Hf4Ta4SiGe3 (Amm2)

This crystal was built from ZrTaGe (I4/mmm) by replacing 25% of the Ge by Si in an ordered pattern, then replacing Zr by Hf.

How was it computed?
PBEsol: plane-wave DFT (our DFT code), gave the structure
HSE06: hybrid DFT (our DFT code), relaxed for itself
MACE-MPA-0: machine-learned potential, relaxed for itself

Computing times, on virtual CPUs of a shared AMD EPYC server
Method | k-points | One run
PBEsol (our DFT code) | 6×6×6 | 1.8 min on 1 CPU
rMS-RPBEl (VASP) | 6×6×6 | not given
r2SCAN (our DFT code) | 6×6×6 | 1.9 min on 1 CPU
HSE06 (our DFT code) | 6×6×6 | 94 s on 12 CPUs
HSE03 (our DFT code) | 6×6×6 | 89 s on 12 CPUs
MACE-MPA-0 | n/a | under 1 s on 1 CPU
One run is the wall time to compute the 12-atom cell from scratch, at fixed geometry with those k-points, plus any analysis of its bands, orbitals and charges, which differs between methods.

PBEsol: This metal's phonons change too much with the k-mesh or smearing to give. HSE06 tends to make a metal's bands too wide and its moments too large, so a GGA is often nearer to measurement. The density of states is a broadened average over interpolated bands, and can be 20% or more from the value at the Fermi level itself.

What does the calculation predict?
Property | Method and value
Formation energy (eV/atom) | PBEsol gives −0.641, HSE06 gives −0.690, MACE-MPA-0 gives −0.571
Volume per atom (Å³) | PBEsol gives 17.77, HSE06 gives 18.14, MACE-MPA-0 gives 18.23
Density of states within 0.4 eV of E_F (states/eV per atom) | PBEsol gives 0.47, HSE06 gives 0.35

It has no band gap in PBEsol, and the states at the Fermi level are mainly Ta d and Hf d. It has none in HSE06 or HSE03 either.

What is known of its stability?
At 0 K, PBEsol finds a vibration that is very soft or unstable.

Where are the atoms?
The crystal is orthorhombic (Amm2). Its primitive cell in fractional coordinates:
a, b, c = 5.405, 5.404, 7.785 Å; α, β, γ = 90°, 110.31°, 90°
Si 0.6339 0 0.2677
Ge 0.1361 0.5 0.2723
Ge 0.8647 0.5 0.7295
Ge 0.3642 0 0.7283
Hf 0.8212 0 0.6425
Hf 0.3238 0.5 0.6476
Hf 0.6765 0.5 0.3529
Hf 0.1762 0 0.3524
Ta 0.7501 0.2494 0.0017
Ta 0.2516 0.7506 0.0017
Ta 0.7501 0.7506 0.0017
Ta 0.2516 0.2494 0.0017